Ta2Si6C7Ge (R3m)

Ta2Si6C7Ge was derived from Sn2Si6C7Ge (R3m; itself made from SiC by substitution) by replacing Sn by Ta.

Method
We optimised the atoms and lattice with plane-wave r2SCAN in VASP, keeping the symmetry. For comparison we relaxed it with PBEsol (VASP) and the machine-learned potential PET-OMAD-S.

Computing times, on virtual CPUs of a shared Intel Xeon server
Method | k-points | One run
r2SCAN (VASP) | 12×12×12 | 4.3 min on 16 CPUs
PBEsol (VASP) | 12×12×12 | 3.9 min on 12 CPUs
PET-OMAD-S | n/a | under 1 s on 1 CPU
One run is the wall time to compute the 16-atom cell from scratch, at fixed geometry with those k-points, plus any analysis of its bands, orbitals and charges, which differs between methods.

The formation energy's elemental references include diamond-cubic C. The density of states is a broadened average over interpolated bands, and can be 20% or more from the value at the Fermi level itself.

Structure
The crystal is trigonal (R3m). Its primitive cell in POSCAR format:
Ta2Si6C7Ge
1.0
1.6028 2.7761 0
-1.6028 2.7761 0
0 -1.8507 22.0987
C Si Ge Ta
7 6 1 2
Direct
0.9732 0.9732 0.9196
0.4729 0.4729 0.4187
0.094 0.094 0.2821
0.715 0.715 0.145
0.8437 0.8437 0.531
0.3443 0.3443 0.033
0.548 0.548 0.644
0.8719 0.8719 0.6157
0.374 0.374 0.122
0.5762 0.5762 0.7286
0.0027 0.0027 0.0082
0.5008 0.5008 0.5022
0.2986 0.2986 0.8958
0.2623 0.2623 0.787
0.7481 0.7481 0.2443
0.1252 0.1252 0.3756

Stability
At 0 K, PET-OMAD-S finds no imaginary vibration in a supercell of 64 atoms.

Properties
Property | r2SCAN | PBEsol | PET-OMAD-S
Formation energy (eV/atom) | −0.032 | 0.037 | 0.027
Volume per atom (Å³) | 12.29 | 12.18 | 12.25
Bulk modulus (GPa) | n/a | n/a | 179
Density of states within 0.4 eV of E_F (states/eV per atom) | 0.19 | 0.25 | n/a

It has no band gap in r2SCAN, and the states at the Fermi level are mainly Ta d.